Computed properties of Ta2ZrN3 (P-62m)

Ta2ZrN3 was modelled from Ta2NbN3 (P-62m; itself made from TaN by substitution) by replacing Nb by Zr.

How was it computed?
We optimised the atoms and lattice with plane-wave PBE, keeping the symmetry. For comparison we relaxed it with the machine-learned potential PET-OMAD-S and r2SCAN.

Computing times, on virtual CPUs of a shared Intel Xeon (Granite Rapids) server
Method | k-points | One run
PBE | 9×9×14 | 78 s on 1 CPU
r2SCAN | 9×9×14 | 40 s on 1 CPU
PET-OMAD-S | n/a | under 1 s on 1 CPU
One run is the wall time to compute the 6-atom cell from scratch, at fixed geometry with those k-points, plus any analysis of its bands, orbitals and charges, which differs between methods.

The density of states is a broadened average over interpolated bands, and can be 20% or more from the value at the Fermi level itself.

Where are the atoms?
data_Ta2ZrN3
_symmetry_space_group_name_H-M 'P-62m'
_symmetry_Int_Tables_number 189
_cell_length_a 5.286
_cell_length_b 5.286
_cell_length_c 2.954
_cell_angle_alpha 90
_cell_angle_beta 90
_cell_angle_gamma 120
loop_
_atom_site_label
_atom_site_fract_x
_atom_site_fract_y
_atom_site_fract_z
N1 0 0.4054 0
Zr1 0 0 0
Ta1 0.3333 0.6667 0.5

What does the calculation predict?
Property | PBE | PET-OMAD-S | r2SCAN
Formation energy (eV/atom) | −1.242 | −1.436 | −1.434
Volume per atom (Å³) | 11.92 | 11.58 | 11.77
Bulk modulus (GPa) | 279 | 272 | n/a
Density of states at E_F (states/eV per atom) | 0.25 | n/a | 0.23
Shear modulus (GPa) | 164 | 163 | n/a
Highest phonon at Γ (cm⁻¹) | 701 | 731 | n/a

It has no band gap in PBE, and the states at the Fermi level are mainly Ta d and Zr d.

What is known of its stability?
At 0 K, PBE finds no imaginary vibration at the zone centre.